Relaxed structures: ScGa4Al3N8

In ScGa4Al3N8, one Ga atom in 8 (site 4 of 4) was replaced by Si, Zn or Sn. All runs used one cell of 32 atoms, in which the atoms and the lattice relaxed.

ScGa4Al3N8 (Cm), relaxed in r2SCAN:
{"group": "Cm", "cell": {"a": 11.697, "b": 3.191, "c": 11.06, "beta": 118.26}, "sites": [["Al", "2a", 0.249, 0.5, 0.0378], ["Al", "2a", 0.2502, 0, 0.7922], ["Al", "2a", 0.2541, 0, 0.2953], ["Ga", "2a", 0.0008, 0, 0.8287], ["Ga", "2a", 0.001, 0.5, 0.5852], ["Ga", "2a", 0.2495, 0.5, 0.5419], ["Ga", "2a", 0.4983, 0.5, 0.3361], ["N", "2a", 0.0592, 0.5, 0.4484], ["N", "2a", 0.0654, 0, 0.6964], ["N", "2a", 0.0665, 0.5, 0.94], ["N", "2a", 0.0726, 0, 0.2141], ["N", "2a", 0.3027, 0, 0.9842], ["N", "2a", 0.3046, 0.5, 0.2341], ["N", "2a", 0.3087, 0.5, 0.7412], ["N", "2a", 0.3115, 0, 0.4873], ["Sc", "2a", 0.0058, 0.5, 0.087]]}

ScGa4Al3N8 (Cm), relaxed in PBEsol:
{"group": "Cm", "cell": {"a": 11.69, "b": 3.192, "c": 11.063, "beta": 118.29}, "sites": [["Al", "2a", 0.2497, 0.5, 0.0382], ["Al", "2a", 0.2506, 0, 0.7923], ["Al", "2a", 0.2539, 0, 0.2953], ["Ga", "2a", 0.0009, 0.5, 0.5853], ["Ga", "2a", 0.0009, 0, 0.8289], ["Ga", "2a", 0.2493, 0.5, 0.5418], ["Ga", "2a", 0.4979, 0.5, 0.3358], ["N", "2a", 0.0588, 0.5, 0.4483], ["N", "2a", 0.0653, 0, 0.6964], ["N", "2a", 0.0665, 0.5, 0.9403], ["N", "2a", 0.0717, 0, 0.2133], ["N", "2a", 0.3037, 0, 0.9847], ["N", "2a", 0.3045, 0.5, 0.2341], ["N", "2a", 0.3089, 0.5, 0.741], ["N", "2a", 0.3112, 0, 0.4875], ["Sc", "2a", 0.006, 0.5, 0.0869]]}

ScGa4Al3N8 (Cm), relaxed in r2SCAN+rVV10:
{"group": "Cm", "cell": {"a": 11.676, "b": 3.186, "c": 11.042, "beta": 118.26}, "sites": [["Al", "2a", 0.2492, 0.5, 0.0379], ["Al", "2a", 0.2503, 0, 0.7922], ["Al", "2a", 0.2541, 0, 0.2954], ["Ga", "2a", 0.0008, 0, 0.8286], ["Ga", "2a", 0.001, 0.5, 0.5853], ["Ga", "2a", 0.2494, 0.5, 0.5418], ["Ga", "2a", 0.4982, 0.5, 0.3361], ["N", "2a", 0.0591, 0.5, 0.4484], ["N", "2a", 0.0654, 0, 0.6963], ["N", "2a", 0.0665, 0.5, 0.9399], ["N", "2a", 0.0726, 0, 0.2142], ["N", "2a", 0.3028, 0, 0.9843], ["N", "2a", 0.3045, 0.5, 0.234], ["N", "2a", 0.3087, 0.5, 0.7412], ["N", "2a", 0.3114, 0, 0.4874], ["Sc", "2a", 0.0059, 0.5, 0.0869]]}

ScGa4Al3N8 (Cm), relaxed in HISS:
{"group": "Cm", "cell": {"a": 11.615, "b": 3.174, "c": 11.01, "beta": 118.34}, "sites": [["Al", "2a", 0.2489, 0.5, 0.0376], ["Al", "2a", 0.2503, 0, 0.7919], ["Al", "2a", 0.2543, 0, 0.2959], ["Ga", "2a", 0.0012, 0, 0.8285], ["Ga", "2a", 0.0014, 0.5, 0.5853], ["Ga", "2a", 0.2496, 0.5, 0.5418], ["Ga", "2a", 0.4986, 0.5, 0.3366], ["N", "2a", 0.059, 0.5, 0.4484], ["N", "2a", 0.0649, 0, 0.696], ["N", "2a", 0.0659, 0.5, 0.9393], ["N", "2a", 0.0723, 0, 0.2145], ["N", "2a", 0.3028, 0, 0.9841], ["N", "2a", 0.3048, 0.5, 0.2342], ["N", "2a", 0.309, 0.5, 0.7407], ["N", "2a", 0.3116, 0, 0.4879], ["Sc", "2a", 0.0065, 0.5, 0.0874]]}

Si substituting for Ga (site 4 of 4) in ScGa4Al3N8 (Cm), 1 in 8, spin-polarized, relaxed in r2SCAN:
32
Lattice="-5.8347 1.5871 0.0118 -0.0006 6.3462 -0.0007 -0.6682 -1.5853 -9.721" pbc="T T T"
N -4.28 1.603 -9.531
N -4.258 4.752 -9.53
N -1.791 0.047 -9.13
N -1.809 3.141 -9.06
Ga -1.493 4.785 -8.143
Ga -1.536 1.571 -8.039
Al -4.644 1.574 -7.69
Al -4.637 4.782 -7.691
N -5.566 3.176 -7.174
N -5.597 6.353 -7.177
N -2.976 1.473 -6.661
N -2.96 4.884 -6.696
Si -2.829 -0.007 -5.691
Ga -2.814 3.193 -5.664
Ga -5.957 3.182 -5.259
Ga -5.95 6.345 -5.277
N -1.266 -0.002 -4.832
N -1.115 3.184 -4.728
N -4.109 6.339 -4.473
N -4.222 3.178 -4.381
Ga -4.065 1.589 -3.286
Ga -4.093 4.75 -3.237
Al -1.477 -0.009 -2.894
Al -1.41 3.177 -2.833
N -2.363 1.586 -2.278
N -2.363 4.755 -2.269
N -5.606 1.552 -2.229
N -5.558 4.767 -2.061
Sc -5.461 3.078 -0.817
Sc -5.467 6.424 -0.777
Al -2.741 1.596 -0.35
Al -2.728 4.754 -0.345

Si substituting for Ga (site 4 of 4) in ScGa4Al3N8 (Cm), 1 in 8, spin-polarized, relaxed in PBEsol (doubtful):
32
Lattice="-5.8423 1.5933 0.0238 -0.0019 6.3663 -0.0015 -0.6486 -1.5892 -9.7307" pbc="T T T"
N -4.283 1.587 -9.555
N -4.288 4.785 -9.553
N -1.728 0.007 -9.155
N -1.774 3.183 -9.084
Ga -1.519 1.575 -8.054
Ga -1.55 4.799 -8.063
Al -4.648 1.574 -7.69
Al -4.661 4.799 -7.69
N -5.56 3.183 -7.182
N -5.618 6.374 -7.194
N -2.973 1.465 -6.684
N -2.989 4.907 -6.683
Si -2.827 0.003 -5.677
Ga -2.812 3.186 -5.667
Ga -5.953 3.188 -5.258
Ga -5.952 6.372 -5.273
N -1.258 0 -4.813
N -1.101 3.192 -4.737
N -4.113 6.373 -4.457
N -4.218 3.178 -4.361
Ga -4.042 1.593 -3.267
Ga -4.053 4.773 -3.264
Al -1.451 -0.006 -2.875
Al -1.417 3.19 -2.855
N -2.328 1.593 -2.266
N -2.335 4.774 -2.253
N -5.57 1.572 -2.123
N -5.545 4.793 -2.071
Sc -5.461 3.171 -0.847
Sc -5.494 6.38 -0.81
Al -2.716 1.592 -0.359
Al -2.734 4.776 -0.344

Si substituting for Ga (site 4 of 4) in ScGa4Al3N8 (Cm), 1 in 8, spin-polarized, relaxed in r2SCAN+rVV10:
32
Lattice="-5.8248 1.5848 0.0132 -0.0007 6.3366 -0.0006 -0.6648 -1.5832 -9.7028" pbc="T T T"
N -4.274 1.599 -9.514
N -4.252 4.745 -9.513
N -1.788 0.048 -9.111
N -1.807 3.135 -9.04
Ga -1.489 4.778 -8.127
Ga -1.531 1.568 -8.022
Al -4.635 1.572 -7.674
Al -4.628 4.775 -7.675
N -5.555 3.171 -7.158
N -5.587 6.343 -7.162
N -2.953 4.876 -6.683
N -2.97 1.472 -6.648
Si -2.822 -0.008 -5.68
Ga -2.806 3.188 -5.655
Ga -5.938 6.336 -5.264
Ga -5.944 3.177 -5.246
N -1.261 -0.002 -4.822
N -1.111 3.179 -4.719
N -4.1 6.329 -4.462
N -4.212 3.173 -4.372
Ga -4.054 1.587 -3.279
Ga -4.083 4.743 -3.23
Al -1.473 -0.009 -2.889
Al -1.408 3.172 -2.828
N -2.356 1.583 -2.272
N -2.357 4.748 -2.264
N -5.592 1.549 -2.223
N -5.548 4.76 -2.056
Sc -5.456 3.075 -0.816
Sc -5.462 6.412 -0.774
Al -2.737 1.594 -0.35
Al -2.727 4.747 -0.344

Si substituting for Ga (site 4 of 4) in ScGa4Al3N8 (Cm), 1 in 8, spin-polarized, relaxed in HISS:
32
Lattice="-5.7893 1.5764 0.0209 -0.0005 6.3039 0.0005 -0.6485 -1.5767 -9.6669" pbc="T T T"
N -4.227 1.593 -9.465
N -4.202 4.715 -9.464
N -1.763 0.049 -9.06
N -1.777 3.117 -8.994
Ga -1.466 4.751 -8.102
Ga -1.52 1.56 -7.988
Al -4.599 1.563 -7.641
Al -4.59 4.748 -7.641
N -5.519 3.154 -7.118
N -5.545 6.309 -7.12
N -2.94 1.467 -6.612
N -2.924 4.847 -6.646
Si -2.801 -0.01 -5.658
Ga -2.787 3.173 -5.629
Ga -5.903 3.16 -5.22
Ga -5.898 6.301 -5.239
N -1.244 -0.004 -4.813
N -1.097 3.162 -4.705
N -4.18 3.157 -4.354
N -4.07 6.295 -4.445
Ga -4.029 1.579 -3.27
Ga -4.061 4.716 -3.212
Al -1.462 -0.01 -2.883
Al -1.391 3.155 -2.816
N -2.347 1.574 -2.265
N -2.346 4.723 -2.257
N -5.556 1.54 -2.235
N -5.509 4.733 -2.047
Sc -5.422 3.039 -0.802
Sc -5.422 6.395 -0.764
Al -2.718 1.587 -0.334
Al -2.703 4.722 -0.332

Zn substituting for Ga (site 4 of 4) in ScGa4Al3N8 (Cm), 1 in 8, spin-polarized, relaxed in r2SCAN:
32
Lattice="-5.845 1.5884 0.018 0.0042 6.3686 0.0015 -0.6617 -1.5949 -9.7972" pbc="T T T"
N -4.287 1.59 -9.633
N -4.282 4.77 -9.636
N -1.76 -0.003 -9.202
N -1.74 3.18 -9.222
Ga -1.567 1.591 -8.116
Ga -1.56 4.769 -8.116
Al -4.668 1.59 -7.756
Al -4.665 4.766 -7.759
N -5.627 3.179 -7.244
N -5.614 6.361 -7.248
N -3.006 4.729 -6.852
N -3.009 1.632 -6.847
Zn -2.808 -0.007 -5.725
Ga -2.817 3.182 -5.719
Ga -5.95 3.174 -5.296
Ga -5.938 6.365 -5.299
N -1.11 3.182 -4.769
N -1.061 -0.003 -4.732
N -4.203 3.186 -4.379
N -4.228 6.367 -4.343
Ga -4.085 1.59 -3.274
Ga -4.077 4.776 -3.272
Al -1.433 -0.001 -2.885
Al -1.435 3.182 -2.891
N -2.349 1.593 -2.281
N -2.344 4.774 -2.281
N -5.579 1.597 -2.063
N -5.585 4.766 -2.08
Sc -5.466 3.184 -0.825
Sc -5.454 6.362 -0.841
Al -2.721 1.591 -0.364
Al -2.711 4.774 -0.364

Zn substituting for Ga (site 4 of 4) in ScGa4Al3N8 (Cm), 1 in 8, spin-polarized, relaxed in PBEsol:
32
Lattice="-5.8409 1.588 0.0216 0.0042 6.3672 0.0013 -0.6553 -1.5943 -9.794" pbc="T T T"
N -4.289 1.589 -9.631
N -4.285 4.769 -9.635
N -1.753 -0.003 -9.202
N -1.734 3.179 -9.22
Ga -1.561 1.59 -8.113
Ga -1.554 4.769 -8.114
Al -4.663 1.589 -7.751
Al -4.66 4.766 -7.754
N -5.621 3.178 -7.236
N -5.61 6.36 -7.239
N -3 1.626 -6.84
N -2.998 4.733 -6.845
Zn -2.799 -0.006 -5.721
Ga -2.808 3.181 -5.716
Ga -5.94 3.173 -5.29
Ga -5.927 6.365 -5.293
N -1.102 3.182 -4.769
N -1.057 -0.003 -4.734
N -4.194 3.185 -4.374
N -4.216 6.365 -4.342
Ga -4.077 1.589 -3.269
Ga -4.069 4.776 -3.267
Al -1.428 -0.001 -2.885
Al -1.43 3.181 -2.889
N -2.345 1.592 -2.28
N -2.339 4.773 -2.28
N -5.567 1.597 -2.053
N -5.572 4.765 -2.068
Sc -5.466 3.184 -0.821
Sc -5.456 6.362 -0.837
Al -2.726 1.591 -0.367
Al -2.717 4.772 -0.367

Zn substituting for Ga (site 4 of 4) in ScGa4Al3N8 (Cm), 1 in 8, spin-polarized, relaxed in r2SCAN+rVV10:
32
Lattice="-5.8342 1.5854 0.0185 0.0042 6.3571 0.0015 -0.6597 -1.5921 -9.7805" pbc="T T T"
N -4.28 1.587 -9.616
N -4.275 4.761 -9.619
N -1.758 -0.003 -9.185
N -1.737 3.174 -9.205
Ga -1.563 1.588 -8.101
Ga -1.556 4.761 -8.101
Al -4.66 1.586 -7.742
Al -4.656 4.757 -7.745
N -5.616 3.173 -7.231
N -5.604 6.35 -7.234
N -3.003 1.627 -6.834
N -3 4.722 -6.839
Zn -2.8 -0.007 -5.716
Ga -2.81 3.176 -5.709
Ga -5.937 3.168 -5.287
Ga -5.925 6.354 -5.29
N -1.107 3.177 -4.762
N -1.059 -0.003 -4.725
N -4.194 3.18 -4.371
N -4.218 6.355 -4.337
Ga -4.076 1.587 -3.268
Ga -4.068 4.768 -3.267
Al -1.43 -0.001 -2.881
Al -1.432 3.176 -2.886
N -2.344 1.59 -2.277
N -2.339 4.765 -2.276
N -5.568 1.594 -2.06
N -5.573 4.757 -2.077
Sc -5.458 3.179 -0.823
Sc -5.446 6.351 -0.839
Al -2.718 1.588 -0.364
Al -2.708 4.765 -0.364

Sn substituting for Ga (site 4 of 4) in ScGa4Al3N8 (Cm), 1 in 8, relaxed in r2SCAN:
32
Lattice="-5.9093 1.6104 0.0005 -0.0003 6.4407 -0.0003 -0.696 -1.6097 -9.8437" pbc="T T T"
N -4.365 1.617 -9.698
N -4.354 4.824 -9.706
N -1.776 3.219 -9.298
N -1.817 0.001 -9.248
Ga -1.612 1.63 -8.195
Ga -1.586 4.811 -8.2
Al -4.785 1.637 -7.831
Al -4.769 4.803 -7.841
N -5.74 3.226 -7.306
N -5.686 6.435 -7.3
N -3.105 1.713 -6.938
N -3.083 4.727 -6.943
Sn -2.84 0.001 -5.777
Ga -2.861 3.219 -5.749
Ga -5.989 3.244 -5.327
Ga -6.028 6.418 -5.323
N -1.146 3.213 -4.797
N -1.015 0.009 -4.711
N -4.251 3.23 -4.403
N -4.329 6.434 -4.333
Ga -4.15 1.634 -3.273
Ga -4.127 4.809 -3.265
Al -1.456 3.215 -2.9
Al -1.441 0.007 -2.846
N -2.386 1.614 -2.295
N -2.37 4.828 -2.296
N -5.648 1.627 -2.061
N -5.661 4.815 -2.104
Sc -5.5 6.432 -0.875
Sc -5.533 3.231 -0.833
Al -2.755 1.614 -0.369
Al -2.735 4.827 -0.374

Sn substituting for Ga (site 4 of 4) in ScGa4Al3N8 (Cm), 1 in 8, relaxed in PBEsol:
32
Lattice="-5.9063 1.6109 0.0054 -0.0008 6.4405 -0.0005 -0.6872 -1.6093 -9.8392" pbc="T T T"
N -4.364 1.617 -9.695
N -4.353 4.825 -9.703
N -1.764 3.22 -9.295
N -1.804 0.001 -9.245
Ga -1.6 1.631 -8.193
Ga -1.574 4.812 -8.197
Al -4.78 1.636 -7.825
Al -4.763 4.806 -7.834
N -5.731 3.227 -7.295
N -5.679 6.435 -7.289
N -3.092 1.712 -6.934
N -3.07 4.731 -6.936
Sn -2.839 0.004 -5.77
Ga -2.853 3.219 -5.743
Ga -5.981 3.246 -5.321
Ga -6.022 6.416 -5.317
N -1.138 3.211 -4.794
N -1.015 0.008 -4.717
N -4.245 3.23 -4.397
N -4.327 6.434 -4.324
Ga -4.142 1.635 -3.266
Ga -4.12 4.808 -3.258
Al -1.452 3.215 -2.896
Al -1.44 0.006 -2.845
N -2.382 1.614 -2.293
N -2.366 4.827 -2.294
N -5.639 1.628 -2.051
N -5.65 4.815 -2.089
Sc -5.5 6.433 -0.87
Sc -5.533 3.23 -0.828
Al -2.758 1.614 -0.37
Al -2.738 4.827 -0.375

Sn substituting for Ga (site 4 of 4) in ScGa4Al3N8 (Cm), 1 in 8, relaxed in r2SCAN+rVV10:
32
Lattice="-5.8979 1.6075 0.0002 -0.0002 6.4291 -0.0003 -0.6953 -1.6068 -9.826" pbc="T T T"
N -4.359 1.615 -9.681
N -4.348 4.815 -9.689
N -1.773 3.213 -9.28
N -1.816 0.001 -9.23
Ga -1.61 1.627 -8.179
Ga -1.582 4.802 -8.184
Al -4.779 1.634 -7.817
Al -4.762 4.795 -7.827
N -5.732 3.22 -7.292
N -5.676 6.423 -7.286
N -3.102 1.711 -6.925
N -3.079 4.717 -6.931
Sn -2.831 0.001 -5.769
Ga -2.855 3.213 -5.739
Ga -5.976 3.239 -5.317
Ga -6.015 6.406 -5.314
N -1.143 3.207 -4.789
N -1.011 0.009 -4.701
N -4.242 3.224 -4.395
N -4.318 6.422 -4.327
Ga -4.141 1.631 -3.268
Ga -4.117 4.801 -3.26
Al -1.454 3.209 -2.895
Al -1.439 0.007 -2.841
N -2.382 1.611 -2.291
N -2.365 4.819 -2.292
N -5.636 1.624 -2.059
N -5.649 4.807 -2.102
Sc -5.491 6.42 -0.874
Sc -5.524 3.225 -0.832
Al -2.752 1.611 -0.369
Al -2.731 4.818 -0.374

Sn substituting for Ga (site 4 of 4) in ScGa4Al3N8 (Cm), 1 in 8, relaxed in HSE06:
32
Lattice="-5.8971 1.6098 0.0056 0.0006 6.4414 0.0002 -0.6865 -1.6107 -9.8379" pbc="T T T"
N -4.352 1.616 -9.691
N -4.34 4.824 -9.7
N -1.758 3.219 -9.291
N -1.801 0 -9.246
Ga -1.61 1.629 -8.188
Ga -1.58 4.812 -8.192
Al -4.772 1.638 -7.822
Al -4.756 4.8 -7.834
N -5.73 3.226 -7.295
N -5.669 6.434 -7.291
N -3.096 1.71 -6.926
N -3.074 4.725 -6.934
Sn -2.825 -0.002 -5.778
Ga -2.854 3.218 -5.744
Ga -5.974 3.243 -5.316
Ga -6.01 6.42 -5.315
N -1.137 3.214 -4.793
N -1.01 0.009 -4.705
N -4.235 3.23 -4.393
N -4.303 6.434 -4.334
Ga -4.139 1.632 -3.271
Ga -4.114 4.811 -3.262
Al -1.449 3.215 -2.898
Al -1.433 0.007 -2.842
N -2.379 1.614 -2.292
N -2.362 4.828 -2.292
N -5.642 4.816 -2.092
N -5.628 1.625 -2.049
Sc -5.489 6.432 -0.87
Sc -5.521 3.23 -0.831
Al -2.749 1.614 -0.367
Al -2.727 4.827 -0.369
